Relaxed structures: U2OsAl3

In U2OsAl3, a fraction x of the Os atoms was replaced by Re. Every composition used one cell of 12 atoms with 2 of these sites, and the atoms and the lattice relaxed.

U2OsAl3 (P63/mmc), spin-polarized, relaxed in PBEsol (our DFT code):
{"group": "P6_3/mmc", "cell": {"a": 5.238, "c": 8.868}, "sites": [["Al", "6h", 0.1662, 0.3324, 0.75], ["Os", "2a", 0, 0, 0], ["U", "4f", "1/3", "2/3", 0.0489]]}

U2OsAl3 (P63/mmc), spin-polarized, relaxed in rVV10 (our DFT code):
{"group": "P6_3/mmc", "cell": {"a": 5.387, "c": 8.902}, "sites": [["Al", "6h", 0.1657, 0.3314, 0.75], ["Os", "2a", 0, 0, 0], ["U", "4f", "1/3", "2/3", 0.0538]]}

U2OsAl3 (P63/mmc), spin-polarized, relaxed in r2SCAN (VASP) (doubtful):
{"group": "P6_3/mmc", "cell": {"a": 5.43, "c": 8.814}, "sites": [["Al", "6h", 0.1624, 0.3249, 0.75], ["Os", "2a", 0, 0, 0], ["U", "4f", "1/3", "2/3", 0.0491]]}

U2OsAl3 (P63/mmc), spin-polarized, relaxed in mBEEF (VASP) (doubtful):
{"group": "P6_3/mmc", "cell": {"a": 5.259, "c": 8.768}, "sites": [["Al", "6h", 0.1656, 0.3313, 0.75], ["Os", "2a", 0, 0, 0], ["U", "4f", "1/3", "2/3", 0.0494]]}

U4ReOsAl6 (P-3m1), spin-polarized, relaxed in rVV10 (our DFT code):
{"group": "P-3m1", "cell": {"a": 5.367, "c": 9.009}, "sites": [["Al", "6i", 0.1655, 0.3309, 0.7509], ["Os", "1a", 0, 0, 0], ["Re", "1b", 0, 0, 0.5], ["U", "2d", "1/3", "2/3", 0.0501], ["U", "2d", "1/3", "2/3", 0.4486]]}

U4ReOsAl6 (P-3m1), spin-polarized, relaxed in r2SCAN (VASP) (doubtful):
{"group": "P-3m1", "cell": {"a": 5.399, "c": 8.913}, "sites": [["Al", "6i", 0.1628, 0.3255, 0.751], ["Os", "1a", 0, 0, 0], ["Re", "1b", 0, 0, 0.5], ["U", "2d", "1/3", "2/3", 0.0477], ["U", "2d", "1/3", "2/3", 0.4514]]}

U4ReOsAl6 (P-3m1), spin-polarized, relaxed in mBEEF (VASP) (doubtful):
{"group": "P-3m1", "cell": {"a": 5.222, "c": 8.907}, "sites": [["Al", "6i", 0.1657, 0.3314, 0.7513], ["Os", "1a", 0, 0, 0], ["Re", "1b", 0, 0, 0.5], ["U", "2d", "1/3", "2/3", 0.0456], ["U", "2d", "1/3", "2/3", 0.4541]]}

U2ReAl3 (P63/mmc), spin-polarized, relaxed in rVV10 (our DFT code):
{"group": "P6_3/mmc", "cell": {"a": 5.352, "c": 9.094}, "sites": [["Al", "6h", 0.1653, 0.3307, 0.75], ["Re", "2a", 0, 0, 0], ["U", "4f", "1/3", "2/3", 0.0486]]}

U2ReAl3 (P63/mmc), spin-polarized, relaxed in r2SCAN (VASP) (doubtful):
{"group": "P6_3/mmc", "cell": {"a": 5.364, "c": 9.017}, "sites": [["Al", "6h", 0.1632, 0.3264, 0.75], ["Re", "2a", 0, 0, 0], ["U", "4f", "1/3", "2/3", 0.0466]]}

U2ReAl3 (P63/mmc), spin-polarized, relaxed in mBEEF (VASP) (doubtful):
{"group": "P6_3/mmc", "cell": {"a": 5.189, "c": 9.028}, "sites": [["Al", "6h", 0.1658, 0.3316, 0.75], ["Re", "2a", 0, 0, 0], ["U", "4f", "1/3", "2/3", 0.0425]]}
